Computed properties of SrMgAl3 (I-4m2)

The starting structure is a calculated one from the Open Quantum Materials Database.

Structure relaxed by r2SCAN in our DFT code. Relaxed separately: PBEsol (our DFT code).

Computing times, on virtual CPUs of a shared AMD EPYC server
Method | k-points | One run
r2SCAN (our DFT code) | 8×8×8 | 32 s on 1 CPU
PBEsol (our DFT code) | 8×8×8 | 19 s on 1 CPU
rSCAN (GPAW) | 8×8×8 | not given
HSE06 (our DFT code) | 7×7×7 | 69 s on 2 CPUs
One run is the wall time to compute the 5-atom cell from scratch, at fixed geometry with those k-points, plus any analysis of its bands, orbitals and charges, which differs between methods.

The plasma energy is the unscreened one, from the bands' slopes on the Fermi surface, which was sampled on a fine grid of its own, and not on the k-mesh. It is not the plasmon's energy, which is shifted by transitions between bands. Among metals that have been measured, Drude fits to optical data mostly come within 10% of such values for simple and noble metals. They are up to about 40% lower for transition metals and their compounds, and lower still for strongly correlated ones. The mean over directions is a root mean square, and can be far from the value in any one direction: here the values in the basal plane and along c differ by a factor of up to 1.7. The resistivity is only the part that phonons cause in a perfect, ordered crystal, by the Boltzmann equation with harmonic phonons and no thermal expansion. In tests, half of 74 compounds measured 1.1 to 2 times r2SCAN's value, or 1.2 to 2.1 times PBEsol's, in part from their defects. A quarter measured more, carbides often several times as much, and a few about a third less than was computed. The mean over directions is the inverse of the mean conductivity, and is near a polycrystal's value.

Tetragonal, I-4m2 (No. 119), with a = 4.475 Å, c = 11.776 Å
Mg 2d (1/2, 0, 1/4)
Al 2c (0, 1/2, 1/4), 4e (0, 0, 0.3889)
Sr 2a (0, 0, 0)

Formation energy (eV/atom): r2SCAN gives −0.233, PBEsol gives −0.190
Volume per atom (Å³): r2SCAN gives 23.59, PBEsol gives 23.07
Resistivity from phonons at 300 K (mean over directions), in μΩ cm: r2SCAN gives 14.6, PBEsol gives 15.1
Drude plasma energy (mean over directions), in eV: r2SCAN gives 4.20, PBEsol gives 4.09

It has no band gap in r2SCAN. It has none in HSE06 either.

At 0 K, r2SCAN finds no imaginary vibration in a supercell of 135 atoms.